Relaxed structures: CuSn3O4

In CuSn3O4, every Cu atom was replaced by Mg, Zn or Ge. Each began in the structure of CuSn3O4, and the atoms and the lattice relaxed within its symmetry.

CuSn3O4 (P4/mmm), spin-polarized, unstable to distortion according to a learned potential, relaxed in rev-vdW-DF2 (VASP):
{"group": "P4/mmm", "cell": {"a": 3.417, "c": 10.773}, "sites": [["Cu", "1a", 0, 0, 0], ["O", "1c", 0.5, 0.5, 0], ["O", "1d", 0.5, 0.5, 0.5], ["O", "2g", 0, 0, 0.1782], ["Sn", "1b", 0, 0, 0.5], ["Sn", "2h", 0.5, 0.5, 0.202]]}

MgSn3O4 (P4/mmm), unstable to distortion according to a learned potential, relaxed in rev-vdW-DF2 (VASP):
{"group": "P4/mmm", "cell": {"a": 3.333, "c": 11.966}, "sites": [["Mg", "1a", 0, 0, 0], ["O", "1c", 0.5, 0.5, 0], ["O", "1d", 0.5, 0.5, 0.5], ["O", "2g", 0, 0, 0.1625], ["Sn", "1b", 0, 0, 0.5], ["Sn", "2h", 0.5, 0.5, 0.2005]]}

ZnSn3O4 (P4/mmm), unstable to distortion according to a learned potential, relaxed in rev-vdW-DF2 (VASP):
{"group": "P4/mmm", "cell": {"a": 3.402, "c": 11.642}, "sites": [["O", "1c", 0.5, 0.5, 0], ["O", "1d", 0.5, 0.5, 0.5], ["O", "2g", 0, 0, 0.1632], ["Sn", "1b", 0, 0, 0.5], ["Sn", "2h", 0.5, 0.5, 0.196], ["Zn", "1a", 0, 0, 0]]}

GeSn3O4 (P4/mmm), unstable to distortion according to a learned potential, relaxed in rev-vdW-DF2 (VASP):
{"group": "P4/mmm", "cell": {"a": 3.536, "c": 10.135}, "sites": [["Ge", "1a", 0, 0, 0], ["O", "1c", 0.5, 0.5, 0], ["O", "1d", 0.5, 0.5, 0.5], ["O", "2g", 0, 0, 0.2258], ["Sn", "1b", 0, 0, 0.5], ["Sn", "2h", 0.5, 0.5, 0.2371]]}
